Crystal record: SnW2O8 (Cmmm)

This crystal was modelled from NbW2O8 (Cmmm; itself made from W3O8 by substitution) by replacing Nb by Sn.

We optimised the atoms and lattice with plane-wave PBE in VASP, keeping the symmetry. For comparison we relaxed it with the machine-learned potential CHGNet 0.3.0.

Computing times, on virtual CPUs of a shared server
Method | k-points | One run
PBE (VASP) | 6×6×9 | 2.7 min on 2 CPUs
CHGNet 0.3.0 | n/a | under 1 s on 1 CPU
One run is the wall time to compute the 11-atom cell from scratch, at fixed geometry with those k-points, plus any analysis of its bands, orbitals and charges, which differs between methods.

The k-mesh alone can make changes of about 3% in the density of states, so its trend here is hardly resolved. A review of the runs doubts the density of states, as the average over energy may be centred away from the program's own Fermi level.

data_SnW2O8
_symmetry_space_group_name_H-M 'Cmmm'
_symmetry_Int_Tables_number 65
_cell_length_a 6.366
_cell_length_b 10.796
_cell_length_c 3.848
_cell_angle_alpha 90
_cell_angle_beta 90
_cell_angle_gamma 90
loop_
_atom_site_label
_atom_site_fract_x
_atom_site_fract_y
_atom_site_fract_z
O1 0.1878 0.1565 0
O2 0 0.5 0
O3 0 0 0.5
O4 0 0.3117 0.5
Sn1 0 0 0
W1 0 0.3139 0

Property | Method and value
Formation energy (eV/atom) | PBE gives −1.844
Volume per atom (Å³) | PBE gives 12.02, CHGNet 0.3.0 gives 12.21
Bulk modulus (GPa) | CHGNet 0.3.0 gives 236

It has no band gap in PBE, and the states at the Fermi level are mainly O p and W d.

At 0 K, CHGNet 0.3.0 finds it unstable, with imaginary vibration in a supercell of 22 atoms (down to 82i cm⁻¹).